Relaxed structures from a DFT study of interstitial Si in AlF3 (R-3c)

They can include metastable forms and reference structures, such as a clean host or a free molecule. Learned potentials proposed many of the starting structures, and made any amorphous part.

A periodic cell (Al16F48Si, charge +2), relaxed in DD-RSH-CAM:
65
Lattice="-4.884 -8.4593 0 -9.768 0 0 -4.884 -2.8198 -8.323" pbc="T T T"
Al -17.102 -7.086 -8.31
Al -12.212 -7.062 -8.271
Al -14.638 -2.82 -8.307
Al -9.796 -2.824 -8.308
F -14.355 -9.883 -7.291
F -9.457 -9.885 -7.288
F -16.031 -8.03 -7.29
F -11.128 -8.033 -7.321
F -13.589 -7.528 -7.317
F -8.706 -7.505 -7.287
F -7.048 -5.663 -7.267
F -11.925 -5.643 -7.309
F -13.591 -3.807 -7.291
F -8.709 -3.781 -7.257
F -11.151 -3.272 -7.288
F -6.246 -3.276 -7.263
Al -14.677 -8.485 -6.269
Al -9.755 -8.49 -6.271
Al -12.217 -4.22 -6.269
Al -7.328 -4.242 -6.305
F -15.731 -9.43 -5.213
F -10.86 -9.423 -5.234
F -13.307 -8.922 -5.221
F -8.413 -8.918 -5.206
F -14.93 -7.063 -5.228
F -10.077 -7.085 -5.228
F -13.269 -5.196 -5.219
F -10.851 -4.703 -5.225
F -12.514 -2.839 -5.213
F -8.399 -5.154 -5.123
F -6.008 -4.721 -5.144
F -7.588 -2.868 -5.128
Al -12.216 -9.787 -4.199
Al -14.571 -5.696 -4.203
Al -9.867 -5.717 -4.208
Al -12.218 -1.427 -4.209
F -11.937 -8.455 -3.124
F -7.044 -8.493 -3.134
F -13.573 -6.606 -3.115
F -8.659 -6.54 -3.131
F -11.149 -6.113 -3.116
F -6.245 -6.146 -3.134
Si -7.377 -4.264 -3.124
F -9.502 -4.25 -3.123
F -4.685 -4.245 -3.129
F -11.143 -2.377 -3.144
F -6.234 -2.331 -3.124
F -8.659 -1.951 -3.124
F -3.797 -1.88 -3.134
Al -7.334 -7.171 -2.054
Al -4.809 -2.789 -2.057
Al -12.219 -7.064 -2.047
Al -9.863 -2.771 -2.048
F -7.59 -5.617 -1.138
F -6.011 -3.771 -1.115
F -8.404 -3.334 -1.122
F -13.297 -8.029 -1.046
F -8.422 -8.032 -1.032
F -10.845 -7.519 -1.047
F -5.973 -7.519 -1.022
F -12.51 -5.651 -1.042
F -10.856 -3.778 -1.03
F -3.509 -3.297 -1.037
F -10.079 -1.399 -1.032
F -5.164 -1.428 -1.022

A periodic cell (Al16F48Si, charge +1, net moment 1 μB), relaxed in DD-RSH-CAM:
65
Lattice="-4.884 -8.4593 0 -9.768 0 0 -4.884 -2.8198 -8.323" pbc="T T T"
Al -17.103 -7.084 -8.319
Al -12.217 -7.064 -8.271
Al -14.64 -2.826 -8.318
Al -9.792 -2.823 -8.318
F -14.362 -9.884 -7.289
F -9.464 -9.885 -7.288
F -16.033 -8.033 -7.29
F -11.137 -8.022 -7.26
F -13.582 -7.522 -7.254
F -8.703 -7.511 -7.288
F -11.927 -5.654 -7.254
F -7.045 -5.655 -7.325
F -13.587 -3.8 -7.29
F -8.7 -3.787 -7.322
F -11.15 -3.274 -7.289
F -6.255 -3.287 -7.32
Al -14.676 -8.486 -6.259
Al -9.756 -8.483 -6.261
Al -12.219 -4.224 -6.259
Al -7.333 -4.245 -6.307
F -8.49 -5.222 -5.323
F -5.91 -4.759 -5.322
F -7.601 -2.757 -5.317
F -15.735 -9.437 -5.207
F -10.834 -9.42 -5.211
F -13.318 -8.901 -5.191
F -8.405 -8.922 -5.204
F -14.95 -7.086 -5.206
F -10.083 -7.099 -5.194
F -13.256 -5.196 -5.192
F -10.869 -4.685 -5.206
F -12.516 -2.831 -5.207
Al -12.216 -9.818 -4.222
Al -14.603 -5.686 -4.222
Al -9.833 -5.688 -4.224
Al -12.217 -1.425 -4.183
F -11.952 -8.471 -3.131
F -7.067 -8.478 -3.124
F -13.567 -6.588 -3.131
F -8.635 -6.502 -3.13
F -6.223 -6.167 -3.124
F -11.129 -6.131 -3.129
F -9.548 -4.245 -3.129
Si -7.339 -4.245 -3.127
F -4.726 -4.244 -3.128
F -11.128 -2.358 -3.127
F -6.221 -2.32 -3.13
F -8.635 -1.988 -3.125
F -3.798 -1.9 -3.124
Al -12.217 -7.064 -2.072
Al -7.332 -7.13 -2.033
Al -9.832 -2.801 -2.031
Al -4.835 -2.802 -2.034
F -13.288 -8.026 -1.05
F -8.433 -8.049 -1.063
F -10.87 -3.803 -1.05
F -3.489 -3.295 -1.063
F -10.083 -1.388 -1.063
F -10.851 -7.511 -1.049
F -5.95 -7.526 -1.044
F -12.515 -5.658 -1.048
F -5.181 -1.403 -1.047
F -7.603 -5.731 -0.938
F -5.911 -3.731 -0.937
F -8.492 -3.267 -0.929

A periodic cell (Al16F48Si), relaxed in DD-RSH-CAM:
65
Lattice="-4.884 -8.4593 0 -9.768 0 0 -4.884 -2.8198 -8.323" pbc="T T T"
Al -9.731 -2.842 -8.313
F -13.524 -4.055 -7.618
F -11.051 -8.117 -7.406
F -11.69 -5.785 -7.377
F -14.37 -9.866 -7.297
F -15.955 -7.964 -7.275
F -8.65 -7.541 -7.342
F -7.062 -5.641 -7.303
F -8.614 -3.719 -7.265
F -11.093 -3.329 -7.298
F -6.165 -3.347 -7.313
F -9.305 -9.947 -7.161
F -13.498 -7.519 -7.237
Al -12.175 -4.471 -6.416
Al -14.63 -8.481 -6.223
Al -9.725 -8.39 -6.247
Al -7.268 -4.241 -6.242
F -10.083 -6.926 -5.328
F -13.267 -5.543 -5.327
F -15.749 -9.421 -5.213
F -10.871 -9.199 -5.189
F -13.291 -8.979 -5.194
F -8.401 -5.121 -5.206
F -5.981 -4.898 -5.218
F -10.861 -4.685 -5.193
Si -13.132 -2.833 -5.191
F -7.47 -2.82 -5.205
F -4.923 -2.816 -5.208
F -8.385 -8.575 -5.083
F -14.976 -7.177 -5.08
Al -12.153 -9.861 -4.165
Al -14.608 -5.716 -4.162
Al -9.743 -5.623 -4.183
Al -7.29 -9.633 -3.984
F -4.41 -4.149 -3.258
F -8.612 -6.586 -3.17
F -11.946 -8.465 -3.099
F -13.534 -6.562 -3.066
F -11.07 -6.144 -3.133
F -9.488 -4.239 -3.104
F -11.09 -2.312 -3.102
F -6.162 -2.298 -3.097
F -8.613 -1.929 -3.141
F -6.806 -8.316 -3.03
F -6.166 -5.982 -3.001
F -3.759 -1.58 -2.78
Al -12.153 -7.054 -2.074
Al -9.729 -2.802 -2.09
Al -4.835 -2.792 -2.05
Al -7.284 -6.984 -2.03
F -5.941 -3.88 -1.175
F -10.067 -1.322 -1.182
F -8.375 -8.004 -1.054
F -10.8 -7.559 -1.058
F -3.494 -3.339 -1.058
F -13.261 -7.942 -1.025
F -12.371 -5.639 -1.044
F -7.725 -5.64 -1.042
F -10.798 -3.721 -1.021
F -8.373 -3.276 -1.026
F -5.942 -7.403 -0.911
F -5.189 -1.5 -0.898
Al -7.284 -4.298 -0.052
Al -12.154 -4.229 -0.009
Al -9.718 -0.027 -0.031

A periodic cell (Al16F48Si, charge -1, net moment 1 μB), relaxed in DD-RSH-CAM:
65
Lattice="-4.884 -8.4593 0 -9.768 0 0 -4.884 -2.8198 -8.323" pbc="T T T"
Al -9.732 -2.849 -8.309
F -13.541 -4.054 -7.608
F -11.071 -8.087 -7.373
F -8.657 -7.525 -7.359
F -11.722 -5.764 -7.371
F -14.364 -9.869 -7.296
F -15.965 -7.971 -7.285
F -13.522 -7.532 -7.266
F -7.062 -5.641 -7.304
F -11.084 -3.338 -7.329
F -6.189 -3.34 -7.337
F -9.4 -9.885 -7.244
F -8.615 -3.729 -7.249
Al -12.182 -4.445 -6.387
Al -14.634 -8.48 -6.221
Al -9.704 -8.411 -6.247
Al -7.248 -4.235 -6.238
F -13.251 -5.693 -5.357
F -10.063 -6.932 -5.328
F -5.945 -4.896 -5.257
F -10.771 -4.694 -5.251
F -15.691 -9.42 -5.192
F -10.868 -9.177 -5.177
F -13.269 -8.956 -5.203
F -8.347 -5.135 -5.176
F -7.474 -2.812 -5.21
F -4.916 -2.787 -5.221
F -8.363 -8.536 -5.099
F -15.016 -7.183 -5.089
Si -13.088 -2.936 -5.052
Al -12.139 -9.855 -4.173
Al -14.589 -5.714 -4.181
Al -9.734 -5.621 -4.191
Al -7.3 -9.659 -4.029
F -11.083 -6.134 -3.154
F -11.943 -8.457 -3.099
F -13.549 -6.585 -3.056
F -8.646 -6.592 -3.144
F -6.207 -6.036 -3.061
F -9.486 -4.236 -3.102
F -4.612 -4.242 -3.127
F -11.046 -2.262 -3.07
F -6.183 -2.282 -3.083
F -8.597 -1.922 -3.147
F -6.843 -8.338 -3.044
F -3.806 -1.515 -2.754
Al -12.153 -7.047 -2.08
Al -9.721 -2.787 -2.089
Al -4.831 -2.787 -2.069
Al -7.284 -7.001 -2.045
F -10.035 -1.312 -1.167
F -10.782 -7.546 -1.076
F -12.366 -5.629 -1.058
F -7.689 -5.637 -1.051
F -5.948 -3.84 -1.126
F -3.48 -3.323 -1.07
F -8.367 -7.997 -1.029
F -13.238 -7.94 -1.015
F -5.935 -7.423 -0.951
F -10.789 -3.714 -1.012
F -8.375 -3.279 -1.033
F -5.188 -1.503 -0.89
Al -7.283 -4.286 -0.04
Al -12.157 -4.223 -0.016
Al -9.703 -0.012 -0.006

A periodic cell (Al16F48Si, charge -2), relaxed in DD-RSH-CAM:
65
Lattice="-4.884 -8.4593 0 -9.768 0 0 -4.884 -2.8198 -8.323" pbc="T T T"
Al -17.045 -7.039 -8.322
Al -9.737 -2.814 -8.297
F -13.537 -3.963 -7.604
F -9.402 -9.817 -7.393
F -11.035 -8.022 -7.414
F -11.739 -5.69 -7.373
F -6.232 -3.324 -7.426
F -15.948 -7.991 -7.327
F -13.497 -7.619 -7.284
F -8.615 -7.527 -7.296
F -7.005 -5.654 -7.274
F -8.62 -3.75 -7.274
F -11.091 -3.289 -7.276
F -14.363 -9.883 -7.227
Al -9.729 -8.449 -6.276
Al -12.19 -4.414 -6.312
Al -7.231 -4.217 -6.26
Al -14.668 -8.463 -6.175
F -4.949 -2.614 -5.5
F -12.986 -5.92 -5.437
F -9.986 -6.945 -5.332
F -5.942 -4.818 -5.276
F -15.823 -9.42 -5.235
F -10.988 -9.104 -5.244
F -14.965 -7.098 -5.177
F -8.339 -5.108 -5.19
F -10.744 -4.663 -5.198
F -7.493 -2.787 -5.241
F -13.372 -8.998 -5.097
F -8.455 -8.776 -5.127
Si -13.38 -3.266 -4.784
Al -12.134 -9.86 -4.167
Al -9.703 -5.626 -4.199
Al -14.371 -5.482 -4.2
Al -2.502 -1.382 -4.033
F -8.638 -6.614 -3.179
F -6.192 -6.121 -3.203
F -6.083 -2.302 -3.188
F -11.885 -8.487 -3.067
F -6.904 -8.418 -3.112
F -13.478 -6.608 -3.128
F -11.043 -6.137 -3.148
F -9.437 -4.266 -3.075
F -11.006 -2.332 -3.139
F -8.527 -1.977 -3.087
F -3.744 -1.466 -2.625
F -4.709 -4.496 -2.514
Al -12.144 -7.033 -2.093
Al -7.237 -7.004 -2.139
Al -9.723 -2.812 -2.089
Al -4.804 -2.796 -2.035
F -10.044 -1.33 -1.196
F -13.239 -7.953 -1.075
F -12.404 -5.603 -1.073
F -7.571 -5.583 -1.136
F -10.84 -3.719 -1.054
F -6.079 -3.589 -1.05
F -8.367 -7.905 -1.015
F -10.8 -7.474 -1.027
F -5.913 -7.449 -1.045
F -8.476 -3.287 -0.951
F -3.488 -3.205 -0.914
F -5.231 -1.406 -0.919
Al -14.595 -8.458 -0.05
Al -7.307 -4.247 -0.021

A periodic cell (Al16F48Si, charge +4), relaxed in HSE06:
65
Lattice="-4.884 -8.4593 0 -9.768 0 0 -4.884 -2.8198 -8.323" pbc="T T T"
Al -14.709 -11.201 -8.306
Al -12.256 -7.14 -8.306
Al -16.993 -7.048 -8.3
F -8.723 -7.281 -7.351
F -8.875 -3.921 -7.354
F -14.15 -9.866 -7.293
F -9.334 -9.857 -7.265
F -16.114 -8.2 -7.291
F -13.69 -7.332 -7.292
F -11.714 -5.73 -7.349
F -13.638 -3.908 -7.258
F -6.337 -3.159 -7.263
F -11.223 -8.193 -7.175
F -6.829 -5.628 -7.165
F -11.253 -3.106 -7.173
Al -9.644 -8.359 -6.372
Al -12.185 -4.392 -6.372
Al -7.482 -4.174 -6.373
Al -14.649 -8.468 -6.339
F -15.581 -9.61 -5.258
F -13.197 -8.701 -5.255
F -15.176 -7.09 -5.26
F -8.275 -8.817 -5.207
F -10.113 -7.124 -5.2
F -13.268 -5.341 -5.198
F -8.315 -5.196 -5.197
F -10.883 -4.602 -5.198
F -7.765 -2.761 -5.209
F -10.516 -10.016 -5.053
F -5.597 -4.095 -5.04
F -13.19 -2.797 -5.033
Al -12.477 -9.806 -4.152
Al -16.9 -9.677 -4.16
Al -14.584 -5.913 -4.162
Al -9.771 -5.642 -4.157
Si -4.892 -2.812 -4.245
F -8.681 -6.654 -3.156
F -11.192 -6.08 -3.156
F -9.442 -4.192 -3.155
F -11.759 -8.595 -3.131
F -6.828 -8.367 -3.115
F -13.604 -6.822 -3.109
F -6.218 -5.882 -3.136
F -4.346 -4.007 -3.112
F -6.22 -2.682 -3.14
F -11.342 -2.443 -3.128
F -8.886 -1.732 -3.113
F -4.129 -1.732 -3.123
Al -12.178 -7.05 -2.036
Al -7.346 -7.023 -2.037
Al -9.788 -2.852 -2.035
Al -4.875 -2.822 -1.589
F -8.406 -8.169 -1.102
F -12.637 -5.557 -1.1
F -8.264 -3.198 -1.1
F -13.204 -8.115 -1.024
F -5.911 -7.38 -1.026
F -10.791 -7.34 -1.001
F -7.787 -5.677 -1.003
F -5.826 -4.072 -0.957
F -10.726 -3.91 -0.996
F -10.194 -1.431 -1.022
F -5.504 -1.383 -0.955
F -3.321 -3.003 -0.948
Al -14.654 -8.461 -0.026

A periodic cell (Al16F48Si, charge -2), relaxed in HSE06:
65
Lattice="-4.884 -8.4593 0 -9.768 0 0 -4.884 -2.8198 -8.323" pbc="T T T"
Al -9.751 -2.865 -8.303
F -13.618 -4.01 -7.453
F -9.28 -9.757 -7.415
F -11.105 -8.086 -7.418
F -8.715 -7.335 -7.357
F -6.329 -3.199 -7.416
F -16.048 -8.077 -7.297
F -13.572 -7.501 -7.326
F -11.691 -5.667 -7.332
F -6.88 -5.634 -7.336
F -11.179 -3.217 -7.255
F -14.28 -9.904 -7.228
F -8.706 -3.885 -7.25
Al -9.726 -8.395 -6.306
Al -7.248 -4.235 -6.262
Al -14.666 -8.462 -6.209
Al -12.204 -4.402 -6.211
F -4.941 -2.619 -5.56
F -10.931 -9.157 -5.25
F -10.11 -6.928 -5.314
F -12.968 -5.932 -5.326
F -5.909 -4.772 -5.268
F -15.744 -9.504 -5.216
F -8.356 -8.653 -5.212
F -15.053 -7.088 -5.187
F -8.291 -5.249 -5.197
F -10.693 -4.556 -5.173
F -7.617 -2.798 -5.24
F -13.304 -8.872 -5.134
Si -3.687 -3.227 -4.651
Al -12.151 -9.845 -4.177
Al -9.706 -5.628 -4.169
Al -7.389 -9.772 -4.05
Al -14.429 -5.589 -4.14
F -6.307 -6.033 -3.22
F -6.202 -2.428 -3.207
F -11.733 -8.501 -3.062
F -6.756 -8.398 -3.106
F -13.56 -6.856 -3.122
F -8.721 -6.72 -3.139
F -11.13 -6.018 -3.123
F -9.302 -4.24 -3.094
F -11.106 -2.423 -3.094
F -8.643 -1.813 -3.111
F -3.853 -1.199 -2.759
F -4.541 -4.724 -2.471
Al -4.693 -2.854 -2.258
Al -12.149 -7.08 -2.074
Al -7.252 -7.014 -2.101
Al -9.726 -2.798 -2.085
F -7.681 -5.568 -1.135
F -10.722 -3.885 -1.056
F -5.961 -3.682 -1.083
F -3.33 -3.111 -1.087
F -10.152 -1.355 -1.117
F -13.158 -8.122 -1.026
F -10.729 -7.414 -1.03
F -5.831 -7.355 -1.048
F -12.496 -5.667 -1.028
F -8.373 -3.14 -0.992
F -5.257 -1.443 -0.961
F -8.278 -7.985 -0.948
Al -7.279 -4.201 -0.055
Al -14.598 -8.451 0
Al -12.159 -4.214 -0.043

A periodic cell (Al16F48Si, charge +1, net moment 1 μB), relaxed in HSE06:
65
Lattice="-4.884 -8.4593 0 -9.768 0 0 -4.884 -2.8198 -8.323" pbc="T T T"
F -9.358 -9.798 -7.378
F -13.546 -3.935 -7.388
F -6.378 -3.239 -7.387
F -14.213 -9.887 -7.289
F -16.081 -8.141 -7.291
F -11.202 -8.125 -7.308
F -13.636 -7.395 -7.288
F -8.728 -7.354 -7.28
F -11.744 -5.7 -7.282
F -6.899 -5.67 -7.301
F -8.807 -3.913 -7.281
F -11.179 -3.169 -7.303
Al -14.645 -8.474 -6.274
Al -9.759 -8.382 -6.308
Al -12.126 -4.294 -6.31
Al -7.398 -4.286 -6.308
F -15.653 -9.521 -5.207
F -10.837 -9.431 -5.212
F -8.391 -8.915 -5.204
F -13.238 -8.821 -5.203
F -15.051 -7.079 -5.205
F -10.166 -7.047 -5.213
F -8.352 -5.305 -5.212
F -13.273 -5.214 -5.211
F -5.953 -4.694 -5.202
F -10.769 -4.606 -5.21
F -12.502 -2.834 -5.211
F -7.624 -2.833 -5.21
Si -4.871 -2.835 -5.208
Al -17.01 -9.834 -4.107
Al -12.283 -9.841 -4.11
Al -14.642 -5.746 -4.108
Al -9.761 -5.654 -4.143
F -11.784 -8.461 -3.112
F -6.859 -8.428 -3.135
F -13.612 -6.776 -3.136
F -8.752 -6.734 -3.129
F -11.198 -5.989 -3.127
F -6.319 -6.002 -3.109
F -9.33 -4.244 -3.126
F -11.178 -2.502 -3.117
F -8.806 -1.759 -3.136
F -4.473 -4.332 -3.035
F -6.375 -2.432 -3.035
F -3.775 -1.734 -3.025
Al -12.188 -7.055 -2.068
Al -7.334 -7.056 -2.067
Al -9.761 -2.852 -2.069
Al -4.876 -2.834 -2.05
F -13.209 -8.126 -1.056
F -5.895 -7.402 -1.054
F -10.178 -1.43 -1.061
F -8.325 -8.142 -1.048
F -10.759 -7.384 -1.047
F -12.632 -5.654 -1.047
F -7.767 -5.654 -1.047
F -10.76 -3.923 -1.047
F -5.896 -3.906 -1.041
F -8.326 -3.167 -1.046
F -3.443 -3.183 -1.034
F -5.297 -1.418 -1.035
Al -9.76 -8.457 -0.025
Al -12.187 -4.253 -0.025
Al -7.334 -4.253 -0.027
Al -9.761 -0.016 -0.044

A periodic cell (Al16F48Si, charge +4), relaxed in DD-RSH-CAM:
65
Lattice="-4.884 -8.4593 0 -9.768 0 0 -4.884 -2.8198 -8.323" pbc="T T T"
Al -14.712 -11.202 -8.306
Al -12.253 -7.142 -8.307
Al -16.994 -7.044 -8.3
F -8.68 -7.378 -7.376
F -11.821 -5.719 -7.375
F -8.812 -3.835 -7.38
F -14.259 -9.866 -7.286
F -9.438 -9.861 -7.264
F -16.06 -8.106 -7.283
F -13.636 -7.428 -7.287
F -13.589 -3.816 -7.256
F -6.282 -3.247 -7.262
F -11.181 -8.107 -7.161
F -6.924 -5.635 -7.151
F -11.199 -3.186 -7.159
Al -9.632 -8.362 -6.379
Al -12.193 -4.403 -6.38
Al -7.486 -4.163 -6.381
Al -14.65 -8.468 -6.327
F -15.639 -9.529 -5.254
F -13.237 -8.791 -5.253
F -15.077 -7.079 -5.257
F -8.308 -8.883 -5.231
F -10.008 -7.121 -5.206
F -13.307 -5.278 -5.222
F -8.371 -5.106 -5.204
F -10.932 -4.697 -5.206
F -7.688 -2.758 -5.231
F -10.489 -10.035 -5.015
F -5.591 -4.063 -5
F -13.219 -2.809 -4.992
Al -12.472 -9.84 -4.155
Al -16.932 -9.665 -4.164
Al -14.557 -5.89 -4.166
Al -9.771 -5.642 -4.164
Si -4.891 -2.81 -4.223
F -8.621 -6.535 -3.155
F -11.118 -6.191 -3.155
F -9.575 -4.201 -3.153
F -11.846 -8.612 -3.133
F -6.958 -8.356 -3.132
F -13.529 -6.713 -3.126
F -6.161 -5.947 -3.14
F -4.383 -3.989 -3.097
F -6.188 -2.656 -3.128
F -11.315 -2.362 -3.13
F -8.832 -1.85 -3.131
F -4.125 -1.771 -3.109
Al -12.173 -7.051 -2.039
Al -7.348 -7.019 -2.041
Al -9.791 -2.857 -2.038
Al -4.876 -2.822 -1.599
F -8.465 -8.068 -1.107
F -12.521 -5.558 -1.105
F -8.322 -3.299 -1.106
F -13.265 -8.017 -1.038
F -5.966 -7.482 -1.04
F -10.859 -7.436 -0.987
F -7.668 -5.688 -0.99
F -10.776 -3.802 -0.981
F -10.078 -1.428 -1.036
F -5.866 -3.996 -0.945
F -3.367 -3.075 -0.935
F -5.419 -1.386 -0.943
Al -14.654 -8.461 -0.031

A periodic cell (Al16F48Si, charge -2), relaxed in DD-RSH-CAM:
65
Lattice="-4.884 -8.4593 0 -9.768 0 0 -4.884 -2.8198 -8.323" pbc="T T T"
Al -14.618 -11.267 -8.298
Al -17.05 -7.037 -8.316
F -13.532 -3.97 -7.621
F -9.401 -9.817 -7.398
F -11.03 -8.024 -7.421
F -11.728 -5.695 -7.386
F -6.232 -3.325 -7.425
F -15.939 -7.988 -7.334
F -13.489 -7.625 -7.271
F -8.605 -7.532 -7.278
F -6.992 -5.656 -7.265
F -8.613 -3.749 -7.282
F -11.08 -3.291 -7.282
F -14.354 -9.882 -7.227
Al -9.73 -8.452 -6.274
Al -12.18 -4.421 -6.328
Al -7.228 -4.218 -6.257
Al -14.669 -8.462 -6.172
F -4.952 -2.608 -5.507
F -12.976 -5.926 -5.439
F -11 -9.104 -5.254
F -9.996 -6.948 -5.326
F -5.947 -4.82 -5.264
F -15.829 -9.409 -5.239
F -14.963 -7.091 -5.176
F -8.341 -5.111 -5.195
F -10.742 -4.663 -5.201
F -7.497 -2.788 -5.238
F -13.381 -8.999 -5.083
F -8.466 -8.775 -5.115
Si -13.384 -3.262 -4.802
Al -12.134 -9.86 -4.162
Al -9.705 -5.627 -4.2
Al -14.357 -5.474 -4.206
Al -2.503 -1.387 -4.037
F -8.632 -6.611 -3.184
F -6.179 -6.108 -3.187
F -10.993 -2.325 -3.151
F -6.069 -2.287 -3.188
F -11.881 -8.48 -3.071
F -6.909 -8.417 -3.118
F -13.48 -6.605 -3.129
F -11.042 -6.135 -3.141
F -9.437 -4.265 -3.076
F -8.516 -1.981 -3.072
F -3.73 -1.494 -2.62
F -4.677 -4.466 -2.523
Al -12.148 -7.029 -2.092
Al -7.234 -7.004 -2.141
Al -9.726 -2.814 -2.087
Al -4.81 -2.793 -2.019
F -10.052 -1.329 -1.2
F -13.244 -7.954 -1.08
F -12.411 -5.603 -1.065
F -7.585 -5.596 -1.126
F -10.862 -3.713 -1.066
F -6.104 -3.601 -1.075
F -8.372 -7.913 -1.024
F -10.8 -7.47 -1.026
F -5.92 -7.456 -1.043
F -8.494 -3.302 -0.94
F -3.516 -3.201 -0.869
F -5.235 -1.401 -0.93
Al -14.594 -8.462 -0.051
Al -7.312 -4.255 -0.022

A periodic cell (Al16F48Si, charge +3, atomic moments summing to 0.7 μB), relaxed in r2SCAN:
65
Lattice="-4.884 -8.4593 0 -9.768 0 0 -4.884 -2.8198 -8.323" pbc="T T T"
Al -12.21 -7.048 -8.322
F -9.317 -9.836 -7.314
F -16.07 -8.168 -7.316
F -11.162 -8.094 -7.312
F -13.636 -7.433 -7.31
F -6.758 -5.676 -7.302
F -11.827 -5.619 -7.313
F -8.861 -4 -7.308
F -11.242 -3.146 -7.31
F -6.361 -3.018 -7.305
F -14.192 -9.95 -7.213
F -8.703 -7.317 -7.209
F -13.729 -3.879 -7.213
Al -7.328 -4.232 -6.609
Al -14.659 -8.475 -6.272
Al -9.751 -8.457 -6.27
Al -12.22 -4.215 -6.272
F -15.064 -6.982 -5.253
F -15.66 -9.479 -5.184
F -10.838 -9.547 -5.24
F -13.23 -8.761 -5.18
F -8.378 -8.823 -5.186
F -10.215 -7.075 -5.179
F -13.188 -5.311 -5.184
F -10.727 -4.613 -5.249
F -12.591 -2.846 -5.185
F -8.146 -5.259 -5.078
F -6.022 -4.42 -5.076
F -7.811 -2.999 -5.077
Al -17.094 -9.87 -4.179
Al -12.188 -9.642 -4.108
Al -14.471 -5.775 -4.109
Al -9.976 -5.73 -4.108
Si -7.326 -4.223 -3.877
F -6.381 -5.924 -3.249
F -9.263 -4.202 -3.248
F -6.342 -2.571 -3.248
F -11.641 -8.391 -3.05
F -6.963 -8.434 -3.13
F -13.655 -6.875 -3.057
F -8.811 -6.652 -3.096
F -11.34 -5.89 -3.061
F -4.486 -4.304 -3.095
F -11.152 -2.447 -3.127
F -3.871 -1.813 -3.129
F -8.691 -1.732 -3.103
Al -7.372 -7.12 -2.023
Al -12.211 -7.049 -1.967
Al -4.798 -2.825 -2.018
Al -9.808 -2.744 -2.019
F -5.855 -7.37 -1.103
F -7.713 -5.638 -1.092
F -10.776 -3.934 -1.094
F -5.911 -3.859 -1.09
F -8.351 -3.186 -1.093
F -5.346 -1.384 -1.103
F -13.149 -8.206 -1.004
F -8.344 -8.169 -0.992
F -10.742 -7.282 -1.003
F -12.742 -5.658 -1.005
F -3.408 -3.138 -0.981
F -10.23 -1.383 -0.983
Al -14.609 -8.411 -0.011
Al -9.833 -8.445 -0.013
Al -12.188 -4.293 -0.009

A periodic cell (Al16F48Si, charge -1, atomic moments summing to 0.4 μB), relaxed in r2SCAN:
65
Lattice="-4.884 -8.4593 0 -9.768 0 0 -4.884 -2.8198 -8.323" pbc="T T T"
Al -9.73 -2.851 -8.31
Al -14.592 -2.835 -8.31
F -13.628 -4.161 -7.56
F -11.137 -8.165 -7.361
F -8.73 -7.369 -7.36
F -11.622 -5.758 -7.362
F -14.219 -9.888 -7.274
F -9.302 -9.85 -7.261
F -16.042 -8.107 -7.292
F -13.597 -7.425 -7.295
F -6.905 -5.638 -7.338
F -8.688 -3.874 -7.258
F -11.146 -3.245 -7.337
F -6.272 -3.218 -7.333
Al -12.184 -4.452 -6.364
Al -14.628 -8.485 -6.232
Al -9.701 -8.383 -6.248
Al -7.255 -4.25 -6.243
F -10.188 -6.926 -5.305
F -13.175 -5.767 -5.314
F -5.905 -4.859 -5.268
F -10.705 -4.586 -5.25
F -15.607 -9.519 -5.167
F -10.816 -9.225 -5.163
F -13.201 -8.826 -5.202
F -8.298 -5.272 -5.198
F -7.599 -2.819 -5.206
F -4.975 -2.798 -5.232
F -8.285 -8.422 -5.126
F -15.113 -7.185 -5.114
Si -13.123 -2.903 -5.081
Al -12.143 -9.847 -4.169
Al -14.586 -5.737 -4.176
Al -9.735 -5.618 -4.179
Al -7.305 -9.649 -4.05
F -11.788 -8.463 -3.071
F -8.719 -6.693 -3.119
F -11.16 -5.999 -3.134
F -6.277 -5.957 -3.079
F -4.494 -4.281 -3.109
F -9.335 -4.218 -3.124
F -11.125 -2.37 -3.053
F -6.266 -2.416 -3.087
F -8.681 -1.775 -3.15
F -6.742 -8.349 -3.039
F -13.625 -6.739 -3.047
F -3.892 -1.413 -2.814
Al -12.154 -7.051 -2.065
Al -9.72 -2.786 -2.089
Al -4.827 -2.785 -2.091
Al -7.285 -7.005 -2.038
F -10.711 -7.408 -1.054
F -12.546 -5.634 -1.051
F -7.79 -5.633 -1.053
F -5.862 -3.932 -1.106
F -8.287 -3.173 -1.064
F -3.392 -3.191 -1.098
F -10.159 -1.329 -1.136
F -13.164 -8.076 -0.995
F -8.287 -8.093 -1.001
F -5.86 -7.328 -0.964
F -10.705 -3.865 -1.027
F -5.299 -1.49 -0.925
Al -7.281 -4.277 -0.047
Al -12.153 -4.225 -0.029
